Computed properties of SnGeTeSe (P1)

SnGeTeSe was built from SnGeTe2 (Pm; itself made from GeTe by substitution) by replacing 50% of the Te by Se in an ordered pattern.

Method
GPAW relaxed the cell in PBE, with GPAW's PBE PAW data sets, plane waves to 550 eV, Gaussian smearing of 0.02 eV. That geometry also served for the hybrid HSE06 (VASP). A copy was also relaxed with the machine-learned potential PET-OMat-S.

Computing times, on virtual CPUs of a shared server
Method | k-points | One run
PBE (GPAW) | 5×5×4 | 5.1 min on 4 CPUs
rSCAN (VASP) | 5×5×4 | not given
HSE06 (VASP) | 3×3×2 | not given
PET-OMat-S | n/a | under 1 s on 1 CPU
One run is the wall time to compute the 8-atom cell from scratch, at fixed geometry with those k-points, plus any analysis of its bands, orbitals and charges, which differs between methods.

Spin-orbit coupling is left out of the properties listed below, though the crystal holds Te.

Structure
The crystal is triclinic, P1 (No. 1), with a = 6.174 Å, b = 6.184 Å, c = 7.418 Å, α = 66.0°, β = 65.9°, γ = 87.1°. Its sites are Ge (0.498, 0.460, 0.009), (0.958, 0.991, 0.029); Sn (0.762, 0.241, 0.502), (0.249, 0.767, 0.480); Se (0.792, 0.801, 0.458), (0.553, 0.049, 0.987); Te (0.286, 0.281, 0.469), (0.028, 0.536, 0.983).

Properties
Property | PBE | HSE06 | PET-OMat-S
Band gap (eV) | 0.05 | 0.22 | n/a
Formation energy (eV/atom) | −0.231 | n/a | −0.246
Volume per atom (Å³) | 29.25 | n/a | 29.27
Bulk modulus (GPa) | n/a | n/a | 29

The PBE gap is so narrow that the bands may be crossed or inverted. G0W0@PBE in the program VASP has no result, as it needs a gap in the underlying bands, and they have none.

Stability
The polar vibrations of monochalcogenides of Ge, Sn or Pb are sensitive to the pseudopotential, the basis and, with a narrow gap or none, the k-mesh. Under one functional, two programs can differ on them by tens of cm⁻¹, and even on whether the cell is stable, so a difference between methods needn't come from the functional. At 0 K, local-orbital PBE in the program CP2K finds no imaginary vibration at the zone centre. Its PBE energy of mixing from SnGeTe2 and SnGeSe2 in the Pm structure is +12 meV/atom.